Relaxed structures from a DFT study of Tl on Si's site in Si (Fd-3m)

They can include metastable forms, forms that only their symmetry keeps from distorting, and reference structures, such as a clean host or a free molecule. Many lattices were held, and may come from another functional.

A supercell with the defect (63 Si and 1 Tl atoms, charge -1), relaxed in r2SCAN:
64
Lattice="0 0 10.8796 0 -10.8796 0 10.8796 0 0" pbc="T T T"
Tl 0.681 -10.201 0.678
Si 6.121 -10.2 0.679
Si 3.424 -7.457 0.663
Si 8.817 -7.457 0.696
Si 0.681 -4.761 0.679
Si 6.121 -4.761 0.679
Si 3.424 -2.064 0.696
Si 8.817 -2.064 0.663
Si 4.752 -8.842 2.038
Si 2.036 -6.126 2.038
Si 7.463 -6.103 2.036
Si 4.775 -3.415 2.036
Si 10.202 -3.392 2.038
Si 7.486 -0.676 2.038
Si 10.106 -8.746 2.134
Si 2.132 -0.772 2.134
Si 3.424 -10.217 3.423
Si 8.817 -10.184 3.423
Si 0.665 -7.457 3.422
Si 6.119 -7.483 3.396
Si 3.398 -4.762 3.396
Si 8.843 -4.759 3.396
Si 0.697 -2.064 3.423
Si 6.122 -2.038 3.396
Si 2.036 -8.842 4.754
Si 7.463 -8.843 4.776
Si 4.756 -6.121 4.758
Si 10.204 -6.103 4.776
Si 2.035 -3.415 4.776
Si 7.481 -3.396 4.758
Si 4.774 -0.674 4.776
Si 10.202 -0.676 4.754
Si 0.681 -10.2 6.119
Si 6.121 -10.2 6.119
Si 3.398 -7.483 6.117
Si 8.843 -7.483 6.121
Si 0.681 -4.761 6.119
Si 6.121 -4.761 6.119
Si 3.398 -2.038 6.121
Si 8.843 -2.038 6.118
Si 4.775 -8.844 7.465
Si 10.202 -8.842 7.488
Si 2.034 -6.103 7.465
Si 7.481 -6.121 7.483
Si 4.756 -3.396 7.483
Si 10.204 -3.415 7.465
Si 2.036 -0.676 7.488
Si 7.463 -0.674 7.465
Si 3.425 -10.184 8.815
Si 8.817 -10.217 8.815
Si 0.697 -7.457 8.815
Si 6.122 -7.483 8.842
Si 3.398 -4.759 8.842
Si 8.843 -4.762 8.842
Si 0.665 -2.065 8.815
Si 6.119 -2.038 8.842
Si 2.133 -8.745 10.107
Si 10.105 -0.773 10.107
Si 7.486 -8.842 10.203
Si 4.775 -6.103 10.205
Si 10.202 -6.126 10.203
Si 2.036 -3.392 10.203
Si 7.463 -3.415 10.205
Si 4.752 -0.676 10.203

A supercell with the defect (215 Si and 1 Tl atoms, charge -1), relaxed in r2SCAN:
216
Lattice="0 0 16.3194 0 -16.3194 0 16.3194 0 0" pbc="T T T"
Tl 0.679 -15.64 0.68
Si 6.119 -15.639 0.68
Si 11.561 -15.64 0.679
Si 3.431 -12.889 0.661
Si 8.84 -12.92 0.68
Si 14.251 -12.891 0.695
Si 0.681 -10.201 0.679
Si 6.139 -10.181 0.679
Si 11.542 -10.182 0.681
Si 3.4 -7.48 0.68
Si 8.84 -7.48 0.681
Si 14.28 -7.48 0.68
Si 0.68 -4.759 0.68
Si 6.138 -4.778 0.682
Si 11.541 -4.779 0.679
Si 3.428 -2.068 0.697
Si 14.249 -2.071 0.661
Si 8.84 -2.04 0.68
Si 4.751 -14.282 2.037
Si 10.201 -14.279 2.04
Si 2.037 -11.568 2.036
Si 7.48 -11.559 2.041
Si 12.894 -11.534 2.035
Si 4.76 -8.839 2.041
Si 10.191 -8.831 2.041
Si 15.639 -8.841 2.04
Si 2.04 -6.119 2.041
Si 7.488 -6.128 2.042
Si 12.919 -6.12 2.041
Si 4.785 -3.425 2.036
Si 10.199 -3.4 2.041
Si 15.642 -3.391 2.037
Si 7.479 -0.68 2.041
Si 12.928 -0.677 2.036
Si 15.539 -14.179 2.14
Si 2.138 -0.778 2.14
Si 3.431 -15.658 3.43
Si 8.84 -15.64 3.4
Si 14.251 -15.624 3.429
Si 0.664 -12.891 3.428
Si 6.116 -12.924 3.395
Si 11.56 -12.918 3.401
Si 3.396 -10.204 3.395
Si 8.84 -10.2 3.401
Si 14.278 -10.2 3.401
Si 0.68 -7.48 3.4
Si 6.12 -7.481 3.401
Si 11.56 -7.48 3.401
Si 3.403 -4.761 3.402
Si 8.841 -4.761 3.401
Si 14.284 -4.756 3.395
Si 0.699 -2.071 3.43
Si 6.121 -2.043 3.402
Si 11.564 -2.036 3.395
Si 2.037 -14.283 4.752
Si 7.48 -14.279 4.761
Si 12.894 -14.284 4.785
Si 4.757 -11.562 4.758
Si 10.199 -11.559 4.76
Si 15.644 -11.534 4.785
Si 2.04 -8.84 4.761
Si 7.479 -8.841 4.761
Si 12.919 -8.839 4.76
Si 4.761 -6.121 4.761
Si 10.201 -6.119 4.761
Si 15.639 -6.12 4.761
Si 2.036 -3.427 4.788
Si 7.481 -3.4 4.761
Si 12.922 -3.398 4.758
Si 4.787 -0.676 4.788
Si 10.2 -0.68 4.761
Si 15.643 -0.677 4.752
Si 0.681 -15.64 6.118
Si 6.139 -15.64 6.138
Si 11.542 -15.638 6.137
Si 3.396 -12.924 6.115
Si 8.84 -12.919 6.119
Si 14.278 -12.918 6.12
Si 0.679 -10.182 6.137
Si 6.119 -10.202 6.118
Si 11.56 -10.2 6.119
Si 3.402 -7.481 6.12
Si 8.84 -7.48 6.119
Si 14.278 -7.48 6.119
Si 0.681 -4.779 6.138
Si 6.12 -4.76 6.12
Si 11.562 -4.759 6.118
Si 3.403 -2.043 6.122
Si 8.841 -2.042 6.12
Si 14.284 -2.036 6.115
Si 4.76 -14.278 7.48
Si 10.191 -14.278 7.488
Si 15.639 -14.279 7.479
Si 2.04 -11.558 7.48
Si 7.479 -11.559 7.479
Si 12.919 -11.559 7.48
Si 4.761 -8.84 7.479
Si 10.2 -8.84 7.48
Si 15.638 -8.831 7.488
Si 2.042 -6.128 7.489
Si 7.48 -6.12 7.48
Si 12.919 -6.119 7.479
Si 4.76 -3.4 7.482
Si 10.2 -3.401 7.479
Si 15.639 -3.4 7.48
Si 2.04 -0.68 7.48
Si 7.488 -0.682 7.489
Si 12.918 -0.68 7.48
Si 3.4 -15.639 8.84
Si 8.84 -15.639 8.839
Si 14.28 -15.64 8.839
Si 0.68 -12.92 8.839
Si 6.12 -12.918 8.838
Si 11.56 -12.919 8.84
Si 3.402 -10.2 8.838
Si 8.84 -10.2 8.839
Si 14.278 -10.2 8.84
Si 0.679 -7.48 8.839
Si 6.12 -7.48 8.84
Si 11.56 -7.48 8.839
Si 3.401 -4.76 8.841
Si 8.84 -4.76 8.84
Si 14.278 -4.761 8.838
Si 0.68 -2.04 8.84
Si 6.12 -2.041 8.841
Si 11.56 -2.042 8.838
Si 2.04 -14.278 10.201
Si 7.488 -14.278 10.191
Si 12.919 -14.279 10.199
Si 4.76 -11.558 10.199
Si 10.201 -11.559 10.201
Si 15.639 -11.559 10.199
Si 2.042 -8.83 10.191
Si 7.48 -8.839 10.2
Si 12.919 -8.841 10.201
Si 4.76 -6.118 10.201
Si 10.199 -6.12 10.2
Si 15.638 -6.128 10.191
Si 2.04 -3.4 10.201
Si 7.478 -3.4 10.201
Si 12.918 -3.401 10.199
Si 4.76 -0.68 10.201
Si 10.19 -0.682 10.191
Si 15.638 -0.68 10.201
Si 6.138 -15.638 11.542
Si 11.541 -15.64 11.54
Si 0.681 -10.181 11.54
Si 0.678 -4.778 11.542
Si 0.68 -15.639 11.561
Si 3.403 -12.917 11.558
Si 8.841 -12.918 11.559
Si 14.284 -12.924 11.563
Si 6.12 -10.2 11.559
Si 11.562 -10.202 11.561
Si 3.401 -7.478 11.56
Si 8.84 -7.48 11.56
Si 14.278 -7.481 11.559
Si 6.118 -4.758 11.562
Si 11.559 -4.76 11.559
Si 3.395 -2.035 11.564
Si 8.838 -2.041 11.56
Si 14.277 -2.043 11.558
Si 4.785 -14.283 12.894
Si 10.199 -14.278 12.919
Si 15.642 -14.282 12.928
Si 7.481 -11.558 12.919
Si 12.922 -11.562 12.922
Si 2.036 -11.532 12.893
Si 4.76 -8.837 12.919
Si 10.2 -8.84 12.919
Si 15.639 -8.839 12.919
Si 2.04 -6.119 12.919
Si 7.478 -6.118 12.919
Si 12.918 -6.121 12.919
Si 4.756 -3.396 12.923
Si 10.197 -3.401 12.919
Si 15.643 -3.425 12.894
Si 2.035 -0.675 12.929
Si 7.479 -0.68 12.919
Si 12.892 -0.676 12.893
Si 14.249 -15.658 14.248
Si 0.699 -12.889 14.248
Si 3.428 -15.622 14.251
Si 8.84 -15.639 14.279
Si 6.121 -12.917 14.277
Si 11.564 -12.924 14.283
Si 3.403 -10.198 14.277
Si 8.841 -10.2 14.278
Si 14.284 -10.204 14.283
Si 0.68 -7.48 14.279
Si 6.12 -7.478 14.278
Si 11.56 -7.481 14.278
Si 3.395 -4.755 14.284
Si 8.838 -4.76 14.278
Si 14.277 -4.761 14.277
Si 0.663 -2.068 14.251
Si 6.115 -2.035 14.284
Si 11.558 -2.043 14.277
Si 2.138 -14.18 15.541
Si 15.539 -0.779 15.541
Si 7.479 -14.278 15.639
Si 12.928 -14.283 15.642
Si 10.2 -11.558 15.639
Si 15.643 -11.568 15.642
Si 4.787 -11.532 15.644
Si 2.04 -8.84 15.639
Si 7.488 -8.83 15.638
Si 12.918 -8.84 15.639
Si 4.76 -6.119 15.64
Si 10.19 -6.128 15.638
Si 15.638 -6.119 15.639
Si 2.035 -3.391 15.644
Si 7.479 -3.4 15.64
Si 12.892 -3.427 15.644
Si 4.75 -0.675 15.644
Si 10.2 -0.68 15.639

A supercell with the defect (63 Si and 1 Tl atoms, charge -1), relaxed in HSE06 with r2SCAN's correction to the forces for the k-mesh:
64
Lattice="0 0 10.8634 0 -10.8634 0 10.8634 0 0" pbc="T T T"
Tl 0.681 -10.186 0.676
Si 6.112 -10.186 0.678
Si 3.42 -7.446 0.662
Si 8.803 -7.445 0.694
Si 0.68 -4.754 0.678
Si 6.112 -4.754 0.677
Si 3.42 -2.062 0.694
Si 8.804 -2.062 0.662
Si 4.745 -8.828 2.035
Si 2.033 -6.117 2.035
Si 7.451 -6.093 2.034
Si 4.768 -3.41 2.034
Si 10.186 -3.387 2.035
Si 7.475 -0.675 2.035
Si 10.091 -8.733 2.131
Si 2.129 -0.771 2.131
Si 3.42 -10.201 3.418
Si 8.803 -10.169 3.418
Si 6.11 -7.472 3.391
Si 0.664 -7.445 3.418
Si 3.393 -4.755 3.391
Si 8.83 -4.752 3.391
Si 0.696 -2.062 3.418
Si 6.113 -2.035 3.391
Si 2.033 -8.828 4.747
Si 10.186 -0.675 4.747
Si 7.452 -8.829 4.77
Si 4.749 -6.112 4.751
Si 10.188 -6.094 4.77
Si 2.032 -3.409 4.769
Si 7.47 -3.391 4.751
Si 4.767 -0.674 4.769
Si 0.68 -10.185 6.11
Si 6.112 -10.186 6.109
Si 3.393 -7.472 6.108
Si 8.83 -7.472 6.111
Si 0.681 -4.754 6.11
Si 6.112 -4.754 6.11
Si 3.393 -2.035 6.111
Si 8.83 -2.035 6.108
Si 4.768 -8.83 7.453
Si 10.186 -8.828 7.477
Si 2.032 -6.094 7.454
Si 7.47 -6.112 7.472
Si 4.749 -3.391 7.472
Si 10.188 -3.41 7.454
Si 2.033 -0.675 7.477
Si 7.452 -0.674 7.454
Si 3.42 -10.17 8.801
Si 8.803 -10.201 8.801
Si 6.113 -7.473 8.828
Si 0.696 -7.445 8.801
Si 3.393 -4.752 8.828
Si 8.83 -4.755 8.828
Si 0.664 -2.062 8.801
Si 6.11 -2.035 8.828
Si 2.129 -8.732 10.092
Si 10.09 -0.772 10.092
Si 7.475 -8.828 10.189
Si 4.767 -6.094 10.19
Si 10.186 -6.117 10.189
Si 2.033 -3.387 10.188
Si 7.452 -3.409 10.19
Si 4.745 -0.675 10.188

A supercell with the defect (63 Si and 1 Tl atoms, charge -1), relaxed in PBEsol with r2SCAN's correction to the forces for the k-mesh:
64
Lattice="0 0 10.8716 0 -10.8716 0 10.8716 0 0" pbc="T T T"
Tl 0.681 -10.194 0.676
Si 6.116 -10.193 0.679
Si 3.422 -7.45 0.663
Si 8.81 -7.451 0.694
Si 0.68 -4.757 0.679
Si 6.117 -4.758 0.679
Si 3.422 -2.064 0.694
Si 8.809 -2.063 0.663
Si 4.747 -8.835 2.037
Si 2.035 -6.122 2.037
Si 7.458 -6.099 2.035
Si 4.772 -3.413 2.035
Si 10.194 -3.389 2.037
Si 7.481 -0.676 2.037
Si 10.1 -8.741 2.13
Si 2.13 -0.771 2.131
Si 3.422 -10.209 3.421
Si 8.811 -10.177 3.42
Si 0.665 -7.452 3.42
Si 6.115 -7.478 3.393
Si 3.395 -4.758 3.393
Si 8.837 -4.756 3.394
Si 0.696 -2.063 3.421
Si 6.117 -2.036 3.394
Si 2.035 -8.835 4.75
Si 10.194 -0.676 4.75
Si 7.458 -8.836 4.772
Si 4.753 -6.117 4.755
Si 10.195 -6.099 4.772
Si 2.033 -3.412 4.773
Si 7.476 -3.394 4.755
Si 4.771 -0.674 4.773
Si 0.68 -10.193 6.115
Si 6.117 -10.192 6.113
Si 3.395 -7.478 6.113
Si 8.837 -7.478 6.116
Si 0.68 -4.758 6.113
Si 6.116 -4.757 6.115
Si 3.395 -2.036 6.116
Si 8.837 -2.036 6.113
Si 4.772 -8.837 7.459
Si 10.194 -8.835 7.483
Si 2.033 -6.098 7.459
Si 7.476 -6.117 7.478
Si 4.753 -3.394 7.478
Si 10.196 -3.413 7.459
Si 2.034 -0.676 7.483
Si 7.457 -0.674 7.459
Si 3.423 -10.178 8.808
Si 8.809 -10.209 8.808
Si 0.696 -7.45 8.808
Si 6.117 -7.478 8.835
Si 3.395 -4.756 8.836
Si 8.837 -4.759 8.835
Si 0.665 -2.064 8.808
Si 6.114 -2.036 8.836
Si 2.131 -8.739 10.1
Si 10.098 -0.772 10.1
Si 7.481 -8.835 10.196
Si 4.771 -6.098 10.198
Si 10.194 -6.122 10.196
Si 2.035 -3.389 10.196
Si 7.457 -3.412 10.197
Si 4.748 -0.676 10.196
